Crystal record: Pb3HgSTe3 (Pm)

Pb3HgSTe3 was built from Cd3HgSTe3 (Pm; itself made from CdTe by substitution) by replacing Cd by Pb.

We optimised the atoms and lattice with plane-wave HSE06 in our DFT code, keeping the symmetry. We then ran the hybrid DD-r2SCANH+SOC (our DFT code) on the result. For comparison we relaxed it with r2SCAN (our DFT code) and the machine-learned potential PET-OMAD-S.

Computing times, on virtual CPUs of a shared AMD EPYC server
Method | k-points | One run
HSE06 (our DFT code) | 3×5×3 | 1.9 min on 2 CPUs
r2SCAN (our DFT code) | 3×6×3 | 88 s on 1 CPU
rSCAN (VASP) | 3×6×3 | not given
r2SCAN-L (VASP) | 3×6×3 | not given
DD-r2SCANH+SOC (our DFT code) | 2×3×2 | 4.4 min on 4 CPUs
PET-OMAD-S | n/a | under 1 s on 1 CPU
One run is the wall time to compute the 8-atom cell from scratch, at fixed geometry with those k-points, plus any analysis of its bands, orbitals and charges, which differs between methods. One run of DD-r2SCANH+SOC (our DFT code) leaves out the run for its permittivity. Semilocal runs correct the energies, forces and stresses of HSE06 (our DFT code) for a coarse k-mesh, and a single run's time leaves them out.

The cell's proportions changed by 41% as it relaxed. A machine-learned potential finds that this structure, once disturbed, distorts and gains at least 28 meV per atom. The formation energy's elemental references include the S8 molecule. DD-r2SCANH is a dielectric-dependent global hybrid on r2SCAN, whose share of exact exchange is 1/ε∞. By the cell's electronic permittivity in r2SCAN, 1/ε∞ is 9.3%. The HSE06 k-mesh is coarse, which can put its gap about 0.05 eV off.

The crystal is monoclinic, Pm (No. 6), with a = 6.631 Å, b = 4.739 Å, c = 9.711 Å, β = 90.5°. Its sites are S 1b (0.587, 1/2, 0.657); Pb 1a (0.564, 0, 0.809), 1a (0.048, 0, 0.170), 1b (0.563, 1/2, 0.358); Te 1a (0.097, 0, 0.809), 1a (0.579, 0, 0.150), 1b (0.084, 1/2, 0.376); Hg 1b (0.977, 1/2, 0.671). Hg has 1 S at 2.59 and 3 Te at 2.83 to 2.96 Å.

At 0 K, HSE06 finds a vibration that is very soft or unstable.

Property | Method and value
Band gap (eV) | HSE06 gives 1.20, r2SCAN gives 0.80, DD-r2SCANH+SOC gives 1.04
Formation energy (eV/atom) | HSE06 gives −0.334, r2SCAN gives −0.359, PET-OMAD-S gives −0.225
Volume per atom (Å³) | HSE06 gives 38.15, r2SCAN gives 37.86, PET-OMAD-S gives 36.52
Harmonic-mean electron mass (m_e) | r2SCAN gives 0.469
Harmonic-mean hole mass (m_e) | r2SCAN gives 0.30

In HSE06 the gap is indirect. Local-orbital LDA in the program CP2K disagrees on the band gap, giving 0.31 eV.